Relaxed structures: GaTe

Sheets with different numbers of (0001) layers were taken from layered GaTe, stacked as in the bulk. Each sheet stands free in vacuum, and its atoms and in-plane lattice relaxed.

A sheet of GaTe (P-6m2), 1 layer, relaxed in PBE+D3(BJ) (Quantum ESPRESSO):
4
Lattice="4.0835 0 0 -2.0418 3.5364 0 0 0 17.991" pbc="T T F"
Te 0 2.358 6.494
Ga 0 0 7.773
Ga 0 0 10.218
Te 0 2.358 11.497

A sheet of GaTe (P-6m2), 2 layers, relaxed in PBE+D3(BJ) (Quantum ESPRESSO):
8
Lattice="4.0853 0 0 -2.0427 3.538 0 0 0 26.2615" pbc="T T F"
Te 0 2.359 6.486
Ga 0 0 7.764
Ga 0 0 10.207
Te 0 2.359 11.481
Te 2.043 1.179 14.774
Ga 0 2.359 16.051
Ga 0 2.359 18.495
Te 2.043 1.179 19.773

A sheet of GaTe (P-6m2), 3 layers, relaxed in PBE+D3(BJ) (Quantum ESPRESSO):
12
Lattice="4.0867 0 0 -2.0434 3.5392 0 0 0 34.5239" pbc="T T F"
Te 0 2.359 6.486
Ga 0 0 7.763
Ga 0 0 10.207
Te 0 2.359 11.48
Te 2.043 1.18 14.765
Ga 0 2.359 16.041
Ga 0 2.359 18.483
Te 2.043 1.18 19.759
Te 0 2.359 23.044
Ga 0 0 24.317
Ga 0 0 26.761
Te 0 2.359 28.038
